Relaxed structures: La3RhNi2Sn3

Films of La3RhNi2Sn3 with (10-10) faces were cut to different thicknesses. Each has the bulk's composition, and bare surfaces. Indices refer to the conventional cell of the ordered crystal (P-62m). The in-plane lattice was held at the bulk's, and all atoms relaxed.

La3RhNi2Sn3 (P-62m), relaxed in PBEsol:
{"group": "P-62m", "cell": {"a": 7.372, "c": 4.155}, "sites": [["La", "3f", 0, 0.4183, 0], ["Ni", "2d", "1/3", "2/3", 0.5], ["Rh", "1a", 0, 0, 0], ["Sn", "3g", 0, 0.7502, 0.5]]}

The (10-10) surface of La3RhNi2Sn3 (P-62m), 6.4 Å film, relaxed in r2SCAN:
9
Lattice="4.1905 0 0 0 7.4715 0 0 0 18.3419" pbc="T T F"
La 0 2.191 6.628
Sn 2.095 4.705 7.393
Ni 2.095 7.471 7.47
Sn 2.095 1.961 9.171
Rh 0 3.674 9.171
La 0 6.725 9.171
Sn 2.095 4.705 10.949
Ni 2.095 7.471 10.872
La 0 2.191 11.714

The (10-10) surface of La3RhNi2Sn3 (P-62m), 6.4 Å film, relaxed in PBEsol:
9
Lattice="4.1558 0 0 0 7.3716 0 0 0 18.3419" pbc="T T F"
La 0 2.104 6.654
Ni 2.078 0.015 7.443
Sn 2.078 4.645 7.437
Sn 2.078 1.938 9.171
Rh 0 3.651 9.171
La 0 6.681 9.171
Ni 2.078 0.015 10.899
Sn 2.078 4.645 10.905
La 0 2.104 11.687

The (10-10) surface of La3RhNi2Sn3 (P-62m), 12.8 Å film, relaxed in r2SCAN:
18
Lattice="4.1905 0 0 0 7.4715 0 0 0 24.7257" pbc="T T F"
La 0 2.217 6.635
Sn 2.095 4.715 7.342
Ni 2.095 0.018 7.379
Rh 0 3.69 9.098
La 0 6.801 9.066
Sn 2.095 1.891 9.226
Sn 2.095 4.661 10.698
Ni 2.095 7.467 11.278
La 0 2.162 11.877
La 0 5.898 12.849
Ni 2.095 3.731 13.448
Sn 2.095 0.925 14.028
Sn 2.095 5.627 15.5
Rh 0 7.426 15.628
La 0 3.065 15.66
Ni 2.095 3.754 17.347
Sn 2.095 0.979 17.384
La 0 5.953 18.09

The (10-10) surface of La3RhNi2Sn3 (P-62m), 12.8 Å film, relaxed in PBEsol:
18
Lattice="4.1558 0 0 0 7.3716 0 0 0 24.7257" pbc="T T F"
La 0 2.125 6.701
Ni 2.078 0.029 7.418
Sn 2.078 4.637 7.401
La 0 6.722 9.111
Rh 0 3.658 9.153
Sn 2.078 1.868 9.272
Sn 2.078 4.616 10.728
Ni 2.078 0 11.303
La 0 2.145 11.884
La 0 5.831 12.841
Ni 2.078 3.686 13.423
Sn 2.078 0.931 13.998
Sn 2.078 5.554 15.453
La 0 3.036 15.614
Rh 0 7.343 15.573
Sn 2.078 0.951 17.325
Ni 2.078 3.715 17.308
La 0 5.811 18.025

The (10-10) surface of La3RhNi2Sn3 (P-62m), 19.2 Å film, relaxed in r2SCAN:
27
Lattice="4.1905 0 0 0 7.4715 0 0 0 31.1096" pbc="T T F"
La 0 2.219 6.596
Ni 2.095 0.019 7.334
Sn 2.095 4.715 7.304
La 0 6.805 9.026
Rh 0 3.696 9.058
Sn 2.095 1.892 9.182
Sn 2.095 4.676 10.66
Ni 2.095 0 11.243
La 0 2.169 11.819
La 0 5.902 12.835
Ni 2.095 3.724 13.414
Sn 2.095 0.913 13.95
La 0 3.118 15.555
Sn 2.095 5.614 15.555
Rh 0 7.462 15.555
Sn 2.095 0.913 17.16
Ni 2.095 3.724 17.696
La 0 5.902 18.275
La 0 2.169 19.29
Ni 2.095 0 19.866
Sn 2.095 4.676 20.45
Sn 2.095 1.892 21.928
Rh 0 3.696 22.052
La 0 6.805 22.083
Ni 2.095 0.019 23.775
Sn 2.095 4.715 23.805
La 0 2.219 24.514

The (10-10) surface of La3RhNi2Sn3 (P-62m), 19.2 Å film, relaxed in PBEsol:
27
Lattice="4.1558 0 0 0 7.3716 0 0 0 31.1096" pbc="T T F"
La 0 2.123 6.702
Ni 2.078 0.025 7.415
Sn 2.078 4.632 7.404
La 0 6.721 9.112
Rh 0 3.66 9.155
Sn 2.078 1.865 9.271
Sn 2.078 4.625 10.733
Ni 2.078 0.001 11.311
La 0 2.148 11.87
La 0 5.832 12.868
Ni 2.078 3.683 13.442
Sn 2.078 0.915 13.964
La 0 3.089 15.555
Sn 2.078 5.538 15.555
Rh 0 7.371 15.555
Sn 2.078 0.915 17.146
Ni 2.078 3.683 17.667
La 0 5.832 18.241
La 0 2.148 19.24
Ni 2.078 0.001 19.799
Sn 2.078 4.625 20.376
Sn 2.078 1.865 21.839
Rh 0 3.66 21.954
La 0 6.721 21.998
Ni 2.078 0.025 23.695
Sn 2.078 4.632 23.705
La 0 2.123 24.407
